Relaxed structures from a DFT study of C on Si's site in MoSi2 (P6222)

They can include metastable forms and reference structures, such as a clean host or a free molecule. Learned potentials proposed many of the starting structures, and made any amorphous part.

A periodic cell (CMo24Si47), relaxed in r2SCAN:
72
Lattice="0 -7.9397 -6.5772 0 -7.9397 6.5772 -9.1679 0 -6.5772" pbc="T T T"
Si -8.066 -8.603 -10.951
Mo -8.036 -9.944 -8.762
Si -5.719 -8.593 -8.773
Si -8.064 -7.289 -8.767
Mo -5.762 -5.953 -8.789
Si -8.013 -4.601 -8.761
Si -6.792 -13.158 -6.627
Mo -9.103 -12.062 -6.564
Si -6.866 -10.61 -6.586
Si -4.586 -9.238 -6.585
Mo -2.365 -7.982 -6.579
Mo -6.889 -7.941 -6.589
Si -9.165 -6.63 -6.586
Si -4.577 -6.635 -6.596
Si -6.888 -5.273 -6.586
Mo -4.575 -3.985 -6.58
Si -6.883 -2.681 -6.587
C -8.462 -14.172 -6.392
Si -1.107 -7.273 -4.506
Si -5.707 -15.221 -4.384
Mo -8.049 -13.908 -4.39
Si -5.753 -12.554 -4.383
Si -3.429 -11.256 -4.383
Si -8.005 -11.247 -4.374
Mo -5.744 -9.928 -4.392
Mo -1.158 -9.935 -4.379
Si -8.029 -8.579 -4.365
Si -3.462 -8.594 -4.379
Si -5.721 -7.289 -4.404
Mo -8.02 -5.955 -4.413
Mo -3.451 -5.964 -4.394
Si -5.753 -4.623 -4.402
Si -1.193 -4.632 -4.369
Si -8.023 -3.313 -4.4
Si -3.422 -3.325 -4.407
Mo -5.756 -1.966 -4.428
Mo -1.165 -13.896 -2.254
Si -3.464 -15.23 -2.212
Si -3.409 -12.57 -2.183
Si -5.756 -11.252 -2.192
Si -1.169 -11.277 -2.183
Mo -8.022 -9.908 -2.175
Mo -3.452 -9.924 -2.184
Si -5.736 -8.577 -2.191
Si -1.138 -8.575 -2.231
Si -3.466 -7.287 -2.211
Si -8.113 -7.244 -2.156
Mo -1.143 -5.955 -2.204
Mo -5.728 -5.947 -2.218
Si -8.016 -4.634 -2.243
Si -3.416 -4.616 -2.211
Si -5.755 -3.313 -2.214
Si -1.173 -3.303 -2.191
Mo -3.454 -1.993 -2.236
Si -2.224 -13.32 -0.005
Si -2.278 -10.654 -0.007
Si -4.588 -9.223 -0.009
Si -0.009 -9.211 -0.015
Mo -2.296 -7.939 -0.007
Mo -6.935 -7.818 0.018
Si -4.567 -6.625 -0.017
Si -2.294 -5.266 -0.015
Mo -4.566 -3.957 -0.008
Mo -0.006 -3.958 -0.002
Si -2.284 -2.658 -0.008
Si -0.039 -1.19 0.004
Mo -1.131 -9.941 2.161
Si -3.46 -8.587 2.177
Si -1.131 -7.294 2.179
Mo -3.459 -5.942 2.176
Si -1.185 -4.621 2.188
Si -1.128 -8.553 4.411

A periodic cell (CMo24Si47, charge -2), relaxed in r2SCAN:
72
Lattice="0 -7.9397 -6.5772 0 -7.9397 6.5772 -9.1679 0 -6.5772" pbc="T T T"
C -8.975 -7.396 -12.265
Si -8.049 -8.595 -10.951
Mo -8 -9.906 -8.801
Si -5.705 -8.59 -8.771
Si -8.033 -7.276 -8.803
Mo -5.727 -5.946 -8.766
Si -7.998 -4.623 -8.787
Si -6.964 -13.215 -6.642
Mo -9.152 -11.804 -6.584
Si -6.858 -10.595 -6.586
Si -9.16 -9.254 -6.57
Si -4.574 -9.228 -6.584
Mo -6.867 -7.934 -6.574
Mo -2.263 -7.939 -6.574
Si -9.155 -6.646 -6.59
Si -4.55 -6.627 -6.586
Si -6.88 -5.279 -6.584
Si -6.869 -2.687 -6.571
Si -5.72 -15.215 -4.376
Mo -7.968 -13.851 -4.447
Si -5.759 -12.555 -4.42
Si -3.437 -11.27 -4.383
Si -7.998 -11.23 -4.385
Mo -1.188 -9.999 -4.398
Mo -5.73 -9.905 -4.389
Si -3.45 -8.607 -4.389
Si -5.702 -7.277 -4.385
Si -1.186 -7.339 -4.361
Mo -8.012 -5.958 -4.39
Mo -3.405 -5.959 -4.406
Si -5.745 -4.617 -4.395
Si -1.12 -4.613 -4.411
Si -8.027 -3.336 -4.388
Si -3.404 -3.319 -4.397
Mo -5.743 -1.976 -4.394
Si -8.029 -8.559 -4.338
Mo -1.171 -13.882 -2.261
Si -3.447 -15.217 -2.207
Si -3.404 -12.566 -2.175
Si -5.752 -11.25 -2.199
Si -1.177 -11.268 -2.195
Mo -3.456 -9.914 -2.186
Si -5.732 -8.565 -2.187
Si -1.115 -8.613 -2.196
Si -3.463 -7.29 -2.199
Mo -1.149 -5.98 -2.227
Mo -5.708 -5.932 -2.21
Si -8.043 -4.629 -2.188
Si -3.416 -4.623 -2.203
Si -5.761 -3.309 -2.203
Si -1.17 -3.323 -2.194
Mo -3.442 -1.981 -2.195
Mo -8.023 -9.913 -2.15
Si -8.113 -7.218 -2.093
Si -2.157 -13.246 -0.007
Mo -4.569 -11.91 0.007
Si -2.275 -10.603 -0.006
Si -4.612 -9.228 -0.003
Mo -6.872 -7.908 0
Mo -2.283 -7.943 0.004
Si -4.594 -6.632 -0.013
Si -2.303 -5.286 -0.007
Mo -4.582 -3.959 -0.013
Mo -0.001 -4.016 -0.012
Si -2.294 -2.695 -0.008
Si -0.044 -1.282 0.012
Mo -1.146 -9.909 2.221
Si -3.457 -8.591 2.187
Si -1.118 -7.3 2.184
Mo -3.466 -5.951 2.164
Si -1.18 -4.638 2.183
Si -1.107 -8.545 4.401

A periodic cell (CMo24Si47, charge -2, atomic moments summing to 1.5 μB), relaxed in r2SCAN:
72
Lattice="0 -7.9397 -6.5772 0 -7.9397 6.5772 -9.1679 0 -6.5772" pbc="T T T"
Si -8.046 -8.552 -10.973
Mo -8.012 -9.901 -8.795
Si -5.715 -8.593 -8.761
Si -8.055 -7.29 -8.761
Mo -5.713 -5.945 -8.751
Si -7.991 -4.624 -8.759
C -9.108 -15.12 -7.139
Si -6.985 -13.232 -6.567
Mo -4.59 -11.913 -6.557
Si -6.874 -10.602 -6.572
Si -4.579 -9.226 -6.569
Mo -2.318 -7.953 -6.575
Mo -6.878 -7.932 -6.562
Si -9.165 -6.64 -6.572
Si -4.562 -6.639 -6.567
Si -6.883 -5.269 -6.574
Mo -4.581 -3.963 -6.566
Si -6.885 -2.662 -6.577
Si -1.079 -7.231 -4.464
Si -5.733 -15.214 -4.367
Si -5.76 -12.558 -4.387
Si -8.009 -11.255 -4.38
Si -3.42 -11.256 -4.378
Mo -5.728 -9.912 -4.377
Mo -1.133 -9.932 -4.401
Si -8.054 -8.596 -4.389
Si -3.43 -8.578 -4.377
Si -5.708 -7.286 -4.381
Mo -8.03 -5.961 -4.37
Mo -3.454 -5.939 -4.375
Si -5.747 -4.609 -4.379
Si -1.126 -4.641 -4.399
Si -8.004 -3.308 -4.386
Si -3.42 -3.321 -4.379
Mo -5.735 -1.972 -4.396
Mo -8.009 -13.862 -4.312
Si -3.466 -15.228 -2.174
Si -3.393 -12.567 -2.161
Si -5.748 -11.258 -2.189
Si -1.17 -11.241 -2.182
Mo -8.031 -9.93 -2.19
Mo -3.44 -9.917 -2.195
Si -5.713 -8.59 -2.183
Si -1.126 -8.565 -2.223
Si -8.009 -7.295 -2.216
Si -3.466 -7.28 -2.188
Mo -5.742 -5.951 -2.19
Mo -1.164 -5.959 -2.184
Si -8.009 -4.602 -2.163
Si -3.425 -4.622 -2.179
Si -5.762 -3.314 -2.184
Si -1.182 -3.34 -2.188
Mo -3.465 -2.001 -2.198
Mo -1.118 -13.918 -2.11
Si -2.227 -13.225 0.041
Mo -0.005 -11.809 0.005
Si -2.292 -10.599 0.008
Si -0.017 -9.253 -0.011
Si -4.599 -9.226 0.003
Mo -6.905 -7.91 -0.003
Mo -2.296 -7.94 0.012
Si -4.592 -6.628 0.012
Si -2.298 -5.272 0.011
Mo -0.001 -3.988 0.01
Si -2.285 -2.669 -0.003
Si -0.004 -1.196 -0.008
Mo -1.164 -9.913 2.212
Si -3.462 -8.589 2.202
Si -1.133 -7.289 2.216
Mo -3.421 -5.957 2.213
Si -1.141 -4.635 2.223
Si -1.155 -8.633 4.385

A periodic cell (CMo24Si47, charge -3, atomic moments summing to 0.9 μB), relaxed in r2SCAN:
72
Lattice="0 -7.9397 -6.5772 0 -7.9397 6.5772 -9.1679 0 -6.5772" pbc="T T T"
Si -8.03 -8.564 -10.977
Mo -8.027 -9.956 -8.769
Si -5.708 -8.6 -8.754
Si -8.056 -7.31 -8.757
Mo -5.727 -5.965 -8.752
Si -7.992 -4.622 -8.761
C -8.801 -13.6 -7.554
Si -7.133 -13.421 -6.634
Si -6.861 -10.676 -6.558
Si -4.584 -9.243 -6.56
Mo -6.883 -7.951 -6.568
Mo -2.348 -7.962 -6.573
Si -9.16 -6.645 -6.571
Si -4.574 -6.642 -6.569
Si -6.879 -5.284 -6.57
Mo -9.162 -3.998 -6.566
Mo -4.575 -3.98 -6.564
Si -6.856 -2.683 -6.591
Mo -4.541 -11.894 -6.547
Si -1.038 -7.247 -4.553
Si -5.724 -15.23 -4.371
Si -5.774 -12.586 -4.426
Si -8.008 -11.255 -4.365
Si -3.426 -11.257 -4.374
Mo -5.732 -9.918 -4.374
Mo -1.14 -9.945 -4.404
Si -3.432 -8.583 -4.372
Si -5.723 -7.295 -4.369
Mo -8.012 -5.974 -4.384
Mo -3.455 -5.955 -4.377
Si -1.155 -4.657 -4.368
Si -5.737 -4.629 -4.371
Si -8.013 -3.285 -4.44
Si -3.417 -3.329 -4.375
Mo -5.725 -2.014 -4.36
Mo -7.996 -13.895 -4.3
Si -8.039 -8.569 -4.318
Mo -1.194 -13.914 -2.253
Si -7.927 -4.571 -2.313
Si -3.492 -15.242 -2.199
Si -3.415 -12.573 -2.18
Si -5.753 -11.28 -2.202
Si -1.182 -11.23 -2.183
Mo -8.029 -9.973 -2.191
Mo -3.429 -9.934 -2.19
Si -5.713 -8.604 -2.191
Si -1.124 -8.572 -2.238
Si -3.457 -7.293 -2.184
Mo -5.7 -5.965 -2.167
Mo -1.15 -5.972 -2.192
Si -3.411 -4.631 -2.174
Si -5.727 -3.323 -2.154
Si -1.165 -3.323 -2.182
Mo -3.448 -1.997 -2.184
Si -8.1 -7.178 -1.982
Si -2.247 -13.28 0.028
Si -2.283 -10.619 0.021
Si -4.588 -9.257 0.007
Si -0.007 -9.228 0.021
Mo -6.787 -8.02 0.001
Mo -2.285 -7.945 0.004
Si -4.583 -6.64 0.017
Si -2.293 -5.283 0.001
Si -2.281 -2.684 -0.002
Si -0.002 -1.164 0.007
Mo -0.007 -11.844 0.09
Mo -1.178 -9.902 2.225
Si -3.458 -8.598 2.199
Si -1.145 -7.307 2.196
Mo -3.47 -5.961 2.17
Si -1.174 -4.612 2.191
Si -1.099 -8.569 4.424

A periodic cell (CMo24Si47, charge -1, atomic moments summing to 0.7 μB), relaxed in r2SCAN:
72
Lattice="0 -7.9397 -6.5772 0 -7.9397 6.5772 -9.1679 0 -6.5772" pbc="T T T"
Si -8.077 -8.598 -10.961
Mo -8.033 -9.939 -8.765
Si -5.718 -8.591 -8.771
Si -8.066 -7.292 -8.769
Mo -5.754 -5.947 -8.785
Si -8.008 -4.601 -8.761
Si -6.801 -13.159 -6.64
Mo -9.106 -12.033 -6.575
Si -6.868 -10.611 -6.588
Si -4.585 -9.236 -6.583
Mo -2.369 -7.982 -6.575
Mo -6.888 -7.94 -6.587
Si -4.577 -6.634 -6.596
Si -6.888 -5.274 -6.587
Mo -4.579 -3.981 -6.577
Si -6.883 -2.677 -6.591
C -8.426 -14.153 -6.395
Si -1.096 -7.275 -4.515
Si -5.706 -15.22 -4.376
Mo -8.043 -13.91 -4.358
Si -5.761 -12.554 -4.391
Si -8.005 -11.253 -4.384
Si -3.432 -11.257 -4.383
Mo -1.162 -9.951 -4.379
Mo -5.744 -9.928 -4.391
Si -8.031 -8.575 -4.359
Si -3.456 -8.593 -4.378
Si -5.72 -7.29 -4.402
Mo -8.018 -5.954 -4.413
Mo -3.452 -5.962 -4.394
Si -5.753 -4.619 -4.402
Si -1.193 -4.641 -4.371
Si -8.025 -3.313 -4.402
Si -3.419 -3.327 -4.406
Mo -5.752 -1.964 -4.424
Mo -1.171 -13.893 -2.267
Si -3.464 -15.229 -2.211
Si -3.411 -12.569 -2.181
Si -5.757 -11.252 -2.191
Si -1.174 -11.279 -2.187
Mo -8.028 -9.916 -2.184
Mo -3.454 -9.924 -2.184
Si -5.739 -8.578 -2.193
Si -1.14 -8.575 -2.236
Si -3.465 -7.286 -2.208
Mo -1.15 -5.958 -2.198
Mo -5.719 -5.942 -2.222
Si -8.014 -4.625 -2.243
Si -3.417 -4.616 -2.21
Si -5.752 -3.311 -2.215
Si -1.173 -3.306 -2.194
Mo -3.453 -1.993 -2.235
Si -8.114 -7.243 -2.139
Si -2.221 -13.319 -0.002
Si -2.279 -10.652 -0.01
Si -4.59 -9.223 -0.008
Si -0.008 -9.207 -0.017
Mo -2.297 -7.937 -0.003
Mo -6.928 -7.843 0.016
Si -4.576 -6.627 -0.016
Si 0.001 -6.632 -0.009
Si -2.297 -5.269 -0.014
Mo -4.569 -3.956 -0.006
Mo -0.01 -3.967 -0.004
Si -2.288 -2.662 -0.013
Si -0.042 -1.199 0.013
Mo -1.134 -9.942 2.159
Si -3.459 -8.586 2.179
Si -1.129 -7.298 2.181
Mo -3.461 -5.945 2.174
Si -1.186 -4.623 2.186
Si -1.116 -8.551 4.42

A periodic cell (CMo24Si47), relaxed in r2SCAN:
72
Lattice="0 -7.9397 -6.5772 0 -7.9397 6.5772 -9.1679 0 -6.5772" pbc="T T T"
Si -8.038 -8.596 -10.936
Mo -8.017 -9.894 -8.778
Si -5.719 -8.583 -8.754
Si -8.048 -7.254 -8.778
Mo -5.762 -5.948 -8.787
Si -8.028 -4.625 -8.777
C -9.09 -14.855 -6.555
Si -6.929 -13.179 -6.593
Si -6.874 -10.578 -6.568
Si -4.585 -9.219 -6.557
Mo -6.882 -7.919 -6.555
Mo -2.264 -7.922 -6.566
Si -9.162 -6.627 -6.562
Si -4.574 -6.617 -6.562
Si -6.891 -5.255 -6.568
Mo -4.584 -3.966 -6.561
Si -6.881 -2.655 -6.566
Mo -4.584 -11.903 -6.549
Mo -8.079 -13.922 -4.525
Si -5.717 -15.226 -4.388
Si -5.774 -12.551 -4.386
Si -8.015 -11.238 -4.383
Si -3.427 -11.247 -4.367
Mo -5.737 -9.908 -4.375
Mo -1.153 -9.908 -4.378
Si -8.05 -8.56 -4.353
Si -3.448 -8.573 -4.37
Si -5.718 -7.276 -4.367
Si -1.115 -7.258 -4.421
Mo -8.034 -5.939 -4.365
Mo -3.434 -5.938 -4.369
Si -5.751 -4.61 -4.368
Si -1.156 -4.601 -4.388
Si -8.005 -3.309 -4.374
Si -3.428 -3.301 -4.369
Mo -5.731 -1.977 -4.382
Si -3.469 -15.222 -2.16
Si -3.402 -12.551 -2.16
Si -5.761 -11.25 -2.182
Si -1.177 -11.233 -2.162
Mo -8.029 -9.912 -2.177
Mo -3.45 -9.91 -2.18
Si -5.73 -8.579 -2.173
Si -1.127 -8.56 -2.192
Si -3.474 -7.278 -2.181
Mo -5.751 -5.944 -2.173
Mo -1.142 -5.936 -2.191
Si -8.026 -4.595 -2.164
Si -3.422 -4.61 -2.171
Si -5.758 -3.305 -2.174
Si -1.182 -3.311 -2.174
Mo -3.453 -1.978 -2.168
Mo -1.106 -13.908 -2.065
Si -8.078 -7.251 -2.111
Si -2.259 -13.191 0.036
Mo -0.004 -11.813 0.016
Si -2.287 -10.579 0.02
Si -4.596 -9.22 0.014
Si -0.01 -9.236 0.014
Mo -6.912 -7.927 0.032
Mo -2.291 -7.919 0.017
Si -4.585 -6.618 0.016
Si -2.296 -5.256 0.022
Mo -0.001 -3.953 0.021
Si -2.28 -2.652 0.02
Si -0.01 -1.216 0.015
Mo -1.163 -9.892 2.23
Si -3.451 -8.58 2.215
Si -1.139 -7.256 2.228
Mo -3.43 -5.946 2.233
Si -1.149 -4.624 2.239
Si -1.138 -8.585 4.397

A periodic cell (CMo24Si47, charge -2), relaxed in r2SCAN:
72
Lattice="0 -7.9397 -6.5772 0 -7.9397 6.5772 -9.1679 0 -6.5772" pbc="T T T"
Si -8.102 -8.616 -10.928
Mo -8.041 -9.956 -8.736
Si -5.73 -8.609 -8.738
Si -8.078 -7.321 -8.736
Mo -5.757 -5.967 -8.736
Si -8.011 -4.624 -8.729
Si -6.809 -13.152 -6.66
Mo -9.127 -12.026 -6.559
Mo -4.584 -11.916 -6.554
Si -6.883 -10.625 -6.556
Si -4.596 -9.254 -6.552
Mo -6.898 -7.957 -6.554
Si -4.585 -6.654 -6.565
Si -6.902 -5.289 -6.555
Si -6.899 -2.687 -6.564
Mo -2.382 -8.008 -6.546
Mo -4.59 -3.994 -6.544
C -8.336 -14.14 -6.345
Si -1.101 -7.304 -4.494
Si -5.792 -12.576 -4.366
Si -8.01 -11.285 -4.363
Si -3.451 -11.282 -4.35
Mo -5.752 -9.944 -4.363
Si -5.728 -7.311 -4.375
Mo -8.033 -5.972 -4.384
Mo -3.46 -5.979 -4.37
Si -5.766 -4.63 -4.378
Si -8.034 -3.332 -4.376
Si -3.429 -3.347 -4.378
Mo -5.763 -1.98 -4.398
Si -5.723 -15.233 -4.328
Mo -8.058 -13.948 -4.295
Mo -1.184 -9.988 -4.349
Si -8.044 -8.591 -4.323
Si -3.464 -8.614 -4.347
Si -1.202 -4.662 -4.348
Si -3.478 -15.247 -2.178
Mo -1.186 -13.915 -2.239
Si -5.769 -11.273 -2.162
Si -1.192 -11.305 -2.158
Mo -8.043 -9.94 -2.162
Mo -3.469 -9.944 -2.155
Si -5.754 -8.598 -2.163
Si -1.153 -8.599 -2.211
Si -3.478 -7.303 -2.177
Mo -5.721 -5.951 -2.211
Mo -1.167 -5.984 -2.169
Si -8.023 -4.636 -2.22
Si -3.428 -4.637 -2.183
Si -5.761 -3.325 -2.192
Si -1.185 -3.33 -2.167
Mo -3.463 -2.013 -2.203
Si -3.424 -12.591 -2.146
Si -8.125 -7.254 -2.085
Si -2.221 -13.343 0.031
Si -2.287 -10.669 0.019
Si -4.603 -9.241 0.022
Si -0.021 -9.229 0.014
Mo -2.309 -7.957 0.028
Si -4.605 -6.654 0.015
Si -0.014 -6.655 0.021
Si -2.314 -5.295 0.017
Mo -0.026 -3.991 0.024
Si -2.303 -2.687 0.013
Mo -6.956 -7.884 0.058
Si -0.06 -1.225 0.052
Mo -1.149 -9.961 2.197
Si -3.471 -8.605 2.21
Si -1.142 -7.32 2.212
Mo -3.479 -5.968 2.204
Si -1.201 -4.646 2.215
Si -1.117 -8.571 4.453

A periodic cell (CMo24Si47, charge -2), relaxed in r2SCAN:
72
Lattice="0 -7.9397 -6.5772 0 -7.9397 6.5772 -9.1679 0 -6.5772" pbc="T T T"
Si -8.05 -8.543 -10.966
Mo -8.009 -9.898 -8.805
Si -5.708 -8.591 -8.764
Si -8.059 -7.291 -8.753
Si -7.981 -4.627 -8.753
Mo -5.698 -5.949 -8.748
Si -7.019 -13.242 -6.572
Mo -4.593 -11.907 -6.558
Si -6.876 -10.599 -6.57
Si -4.575 -9.23 -6.574
Mo -6.876 -7.929 -6.568
Mo -2.265 -7.94 -6.589
Si -9.166 -6.634 -6.565
Si -4.551 -6.632 -6.567
Si -6.879 -5.278 -6.571
Mo -9.166 -4.005 -6.563
Mo -4.577 -3.962 -6.566
Si -6.881 -2.679 -6.576
Si -9.162 -1.218 -6.611
Si -1.063 -7.227 -4.451
Si -5.725 -15.214 -4.367
Si -5.763 -12.559 -4.394
Si -8.004 -11.255 -4.384
Si -3.419 -11.255 -4.379
Mo -5.721 -9.906 -4.38
Mo -1.15 -9.923 -4.416
Si -8.054 -8.597 -4.385
Si -3.428 -8.57 -4.386
Si -5.714 -7.283 -4.376
Mo -8.025 -5.97 -4.358
Mo -3.445 -5.942 -4.379
Si -5.744 -4.614 -4.376
Si -1.12 -4.64 -4.396
Si -8.004 -3.313 -4.386
Si -3.416 -3.317 -4.385
Mo -5.736 -1.974 -4.404
Mo -7.995 -13.858 -4.293
Si -3.454 -15.226 -2.183
Si -3.393 -12.566 -2.164
Si -5.739 -11.259 -2.194
Si -1.179 -11.234 -2.185
Mo -8.021 -9.958 -2.195
Mo -3.443 -9.91 -2.198
Si -5.723 -8.585 -2.185
Si -1.13 -8.563 -2.22
Si -8.058 -7.336 -2.186
Si -3.47 -7.279 -2.188
Mo -5.753 -5.952 -2.179
Mo -1.168 -5.956 -2.185
Si -8.023 -4.603 -2.16
Si -3.427 -4.621 -2.178
Si -5.762 -3.311 -2.179
Si -1.175 -3.339 -2.193
Mo -3.46 -1.997 -2.187
Mo -1.137 -13.905 -2.093
C 0.001 -15.15 -0.585
Si -2.216 -13.202 0.048
Mo -0.009 -11.78 0.007
Si -2.292 -10.591 0.005
Si -0.014 -9.251 -0.012
Si -4.602 -9.225 0
Mo -6.926 -7.908 0.012
Mo -2.295 -7.936 0.007
Si -4.598 -6.621 0.011
Si -2.301 -5.273 0.01
Si -2.281 -2.676 -0.008
Mo -1.174 -9.905 2.207
Si -3.452 -8.59 2.2
Si -1.132 -7.296 2.229
Mo -3.425 -5.959 2.196
Si -1.145 -4.641 2.224
Si -1.116 -8.617 4.391

A periodic cell (CMo24Si47, charge -3, atomic moments summing to 0.8 μB), relaxed in r2SCAN:
72
Lattice="0 -7.9397 -6.5772 0 -7.9397 6.5772 -9.1679 0 -6.5772" pbc="T T T"
Si -8.041 -8.56 -10.962
Mo -8.033 -9.954 -8.768
Si -5.708 -8.599 -8.737
Si -8.063 -7.314 -8.739
Mo -5.73 -5.96 -8.731
Si -8.002 -4.622 -8.739
C -8.668 -13.56 -7.581
Si -7.088 -13.45 -6.594
Si -6.891 -10.664 -6.551
Mo -6.895 -7.959 -6.552
Si -4.592 -6.651 -6.552
Si -6.889 -5.284 -6.553
Si -6.866 -2.684 -6.571
Mo -4.58 -11.9 -6.533
Si -4.593 -9.247 -6.546
Mo -2.362 -7.965 -6.533
Mo -4.593 -3.976 -6.545
Si -1.047 -7.248 -4.528
Si -5.786 -12.582 -4.392
Si -3.437 -11.266 -4.365
Mo -5.753 -9.928 -4.36
Mo -1.15 -9.944 -4.388
Si -5.729 -7.306 -4.356
Mo -8.021 -5.978 -4.376
Mo -3.463 -5.958 -4.356
Si -1.164 -4.659 -4.355
Si -5.737 -4.63 -4.354
Si -8.021 -3.279 -4.432
Si -3.424 -3.327 -4.35
Si -5.718 -15.232 -4.345
Mo -8.008 -13.894 -4.275
Si -8.032 -11.266 -4.348
Si -8.057 -8.573 -4.312
Si -3.451 -8.59 -4.35
Mo -5.723 -2.018 -4.337
Si -7.896 -4.57 -2.34
Si -3.469 -15.215 -2.163
Mo -1.212 -13.822 -2.168
Si -3.442 -12.563 -2.155
Si -5.767 -11.275 -2.181
Si -1.194 -11.205 -2.19
Mo -8.046 -9.954 -2.167
Mo -3.444 -9.932 -2.18
Si -5.71 -8.608 -2.17
Si -1.131 -8.568 -2.218
Si -3.456 -7.296 -2.168
Mo -5.672 -5.976 -2.168
Mo -1.162 -5.975 -2.17
Si -3.418 -4.628 -2.157
Si -1.176 -3.325 -2.159
Mo -3.448 -1.992 -2.165
Si -5.734 -3.323 -2.14
Si -8.063 -7.187 -1.969
Si -2.31 -10.597 0.039
Si -4.594 -9.262 0.03
Si -0.028 -9.264 0.03
Mo -6.777 -8.035 0.035
Mo -2.295 -7.953 0.03
Si -4.578 -6.656 0.029
Si -0.003 -6.649 0.018
Si -2.3 -5.275 0.02
Mo -0.003 -3.998 0.027
Si -2.294 -2.68 0.016
Si -0.004 -1.152 0.028
Si -2.299 -13.275 0.072
Mo -0.107 -11.853 0.057
Si -3.46 -8.595 2.229
Si -1.145 -7.295 2.219
Mo -3.457 -5.965 2.189
Si -1.173 -4.615 2.219
Mo -1.174 -9.904 2.265
Si -1.112 -8.547 4.462

A periodic cell (CMo24Si47, charge -3, atomic moments summing to 0.8 μB), relaxed in r2SCAN:
72
Lattice="0 -7.9397 -6.5772 0 -7.9397 6.5772 -9.1679 0 -6.5772" pbc="T T T"
C -8.73 -7.477 -12.136
Si -7.952 -8.642 -10.868
Mo -8.002 -9.926 -8.777
Si -5.705 -8.595 -8.758
Si -8.038 -7.27 -8.775
Mo -5.73 -5.932 -8.754
Si -7.997 -4.608 -8.774
Si -6.955 -13.22 -6.64
Mo -9.155 -11.821 -6.574
Si -6.863 -10.609 -6.569
Si -4.604 -9.251 -6.582
Mo -2.435 -8.001 -6.585
Mo -6.892 -7.939 -6.574
Si -4.586 -6.632 -6.591
Si -6.894 -5.274 -6.573
Mo -4.581 -3.961 -6.563
Si -6.886 -2.671 -6.566
Si -1.15 -7.355 -4.51
Si -5.686 -15.205 -4.357
Mo -7.902 -13.853 -4.399
Si -5.745 -12.546 -4.408
Si -3.426 -11.276 -4.382
Si -8.004 -11.236 -4.366
Mo -1.186 -10.011 -4.404
Mo -5.753 -9.905 -4.369
Si -3.482 -8.611 -4.388
Si -5.72 -7.281 -4.39
Mo -8.02 -5.964 -4.379
Mo -3.432 -5.962 -4.421
Si -5.753 -4.618 -4.392
Si -1.123 -4.627 -4.415
Si -8.041 -3.333 -4.395
Si -3.389 -3.338 -4.4
Mo -5.754 -1.969 -4.394
Si -8.039 -8.566 -4.324
Mo -1.171 -13.888 -2.25
Mo -1.147 -6.001 -2.268
Si -3.469 -15.217 -2.213
Si -3.403 -12.57 -2.161
Si -1.171 -11.271 -2.191
Si -5.762 -11.243 -2.186
Mo -3.448 -9.92 -2.196
Si -5.727 -8.56 -2.187
Si -1.117 -8.602 -2.242
Si -3.452 -7.292 -2.215
Mo -5.698 -5.931 -2.214
Si -8.04 -4.633 -2.186
Si -3.421 -4.634 -2.212
Si -5.761 -3.32 -2.199
Si -1.173 -3.324 -2.186
Mo -3.461 -2.01 -2.226
Mo -8.05 -9.906 -2.12
Si -8.121 -7.22 -2.068
Si -2.153 -13.293 0
Si -2.277 -10.619 -0.005
Si -0.008 -9.256 0.004
Si -4.603 -9.225 -0.01
Mo -6.806 -7.876 -0.01
Mo -2.273 -7.948 0.001
Si -4.572 -6.632 -0.018
Si -0.003 -6.636 -0.007
Si -2.294 -5.291 -0.019
Mo -4.585 -3.965 -0.005
Mo -0.014 -4.033 -0.011
Si -2.308 -2.692 -0.017
Si -0.098 -1.141 0.049
Mo -1.147 -9.916 2.224
Si -3.454 -8.595 2.184
Si -1.119 -7.31 2.196
Mo -3.456 -5.955 2.169
Si -1.18 -4.645 2.19
Si -1.128 -8.552 4.429

A periodic cell (CMo24Si47, charge -4), relaxed in r2SCAN:
72
Lattice="0 -7.9397 -6.5772 0 -7.9397 6.5772 -9.1679 0 -6.5772" pbc="T T T"
C -8.666 -7.555 -12.115
Si -7.92 -8.655 -10.858
Mo -8.005 -9.929 -8.792
Si -5.708 -8.591 -8.772
Si -8.043 -7.268 -8.796
Mo -5.734 -5.925 -8.775
Si -8.004 -4.607 -8.794
Si -6.957 -13.219 -6.663
Mo -9.163 -11.823 -6.593
Si -6.873 -10.614 -6.586
Si -4.622 -9.257 -6.6
Mo -2.489 -8.008 -6.602
Mo -6.907 -7.941 -6.594
Si -4.604 -6.627 -6.61
Si -6.902 -5.273 -6.594
Si -6.898 -2.664 -6.59
Si -1.149 -7.352 -4.61
Si -5.686 -15.204 -4.373
Mo -7.893 -13.857 -4.4
Si -5.748 -12.546 -4.425
Si -3.428 -11.279 -4.405
Si -8.014 -11.246 -4.383
Mo -1.204 -10.033 -4.425
Mo -5.767 -9.907 -4.383
Si -3.502 -8.611 -4.408
Si -5.733 -7.282 -4.412
Mo -8.025 -5.967 -4.398
Mo -3.464 -5.955 -4.437
Si -5.762 -4.619 -4.412
Si -1.136 -4.638 -4.439
Si -8.053 -3.332 -4.418
Si -3.4 -3.34 -4.421
Mo -5.761 -1.974 -4.407
Si -8.052 -8.569 -4.341
Mo -1.173 -13.889 -2.271
Si -1.12 -8.594 -2.294
Mo -1.155 -6.008 -2.297
Mo -3.469 -2.013 -2.256
Si -3.48 -15.213 -2.229
Si -3.412 -12.571 -2.182
Si -1.175 -11.273 -2.211
Si -5.772 -11.242 -2.202
Mo -3.451 -9.922 -2.221
Si -5.726 -8.558 -2.21
Si -3.454 -7.293 -2.241
Mo -5.7 -5.928 -2.235
Si -8.046 -4.64 -2.205
Si -3.43 -4.638 -2.235
Si -5.766 -3.327 -2.215
Si -1.182 -3.329 -2.207
Mo -8.068 -9.911 -2.14
Si -8.122 -7.226 -2.082
Mo -6.773 -7.869 -0.057
Si -2.172 -13.305 -0.019
Mo -4.593 -11.896 -0.009
Si -2.287 -10.625 -0.028
Si -0.02 -9.257 -0.024
Si -4.605 -9.22 -0.034
Mo -2.277 -7.949 -0.023
Si -4.566 -6.634 -0.042
Si -0.013 -6.637 -0.031
Si -2.298 -5.297 -0.043
Mo -4.593 -3.968 -0.022
Mo -0.025 -4.044 -0.035
Si -2.325 -2.689 -0.036
Si -0.138 -1.099 0.039
Mo -3.46 -5.957 2.147
Mo -1.156 -9.919 2.2
Si -3.457 -8.596 2.164
Si -1.125 -7.314 2.177
Si -1.187 -4.649 2.173
Si -1.137 -8.55 4.42
